Relaxed structures: Sn2HfSiO6

In Sn2HfSiO6, every Si atom was replaced by Ge or Pb. Each began in the structure of Sn2HfSiO6, and the atoms and the lattice relaxed within its symmetry.

Sn2HfSiO6 (R3), relaxed in r2SCAN+rVV10 (VASP):
{"group": "R3", "cell": {"a": 5.06, "c": 20.384}, "sites": [["Hf", "3a", 0, 0, 0.3327], ["O", "9b", 0.0435, 0.3717, 0.2831], ["O", "9b", 0.0436, 0.6739, 0.3839], ["Si", "3a", 0, 0, 0.667], ["Sn", "3a", 0, 0, 0.1061], ["Sn", "3a", 0, 0, 0.8932]]}

Sn2HfSiO6 (R3), relaxed in rev-vdW-DF2 (VASP):
{"group": "R3", "cell": {"a": 5.111, "c": 20.543}, "sites": [["Hf", "3a", 0, 0, 0.3329], ["O", "9b", 0.0455, 0.6763, 0.3839], ["O", "9b", 0.0456, 0.3705, 0.2831], ["Si", "3a", 0, 0, 0.6668], ["Sn", "3a", 0, 0, 0.1057], ["Sn", "3a", 0, 0, 0.8938]]}

Sn2HfGeO6 (R3), relaxed in rev-vdW-DF2 (VASP):
{"group": "R3", "cell": {"a": 5.21, "c": 20.652}, "sites": [["Ge", "3a", 0, 0, 0.6668], ["Hf", "3a", 0, 0, 0.333], ["O", "9b", 0.0334, 0.679, 0.3859], ["O", "9b", 0.0338, 0.3557, 0.281], ["Sn", "3a", 0, 0, 0.1068], ["Sn", "3a", 0, 0, 0.8928]]}

Sn2HfPbO6 (R3), relaxed in rev-vdW-DF2 (VASP):
{"group": "R3", "cell": {"a": 5.495, "c": 20.463}, "sites": [["Hf", "3a", 0, 0, 0.3333], ["O", "9b", 0.0155, 0.3486, 0.9434], ["O", "9b", 0.0165, 0.6671, 0.0566], ["Pb", "3a", 0, 0, 0.6668], ["Sn", "3a", 0, 0, 0.1098], ["Sn", "3a", 0, 0, 0.8903]]}

Sn2HfGeO6 (R3), held on the lattice of Sn2HfSiO6, relaxed in r2SCAN+rVV10 (VASP):
{"group": "R3", "cell": {"a": 5.059, "c": 20.35}, "sites": [["Ge", "3a", 0, 0, 0.6671], ["Hf", "3a", 0, 0, 0.3325], ["O", "9b", 0.0298, 0.6746, 0.387], ["O", "9b", 0.03, 0.3581, 0.28], ["Sn", "3a", 0, 0, 0.1104], ["Sn", "3a", 0, 0, 0.8891]]}

Sn2HfGeO6 (R3), held on the lattice of Sn2HfSiO6, relaxed in rev-vdW-DF2 (VASP):
{"group": "R3", "cell": {"a": 5.111, "c": 20.542}, "sites": [["Ge", "3a", 0, 0, 0.6669], ["Hf", "3a", 0, 0, 0.3328], ["O", "9b", 0.0317, 0.6772, 0.387], ["O", "9b", 0.0319, 0.3564, 0.2799], ["Sn", "3a", 0, 0, 0.1098], ["Sn", "3a", 0, 0, 0.8897]]}
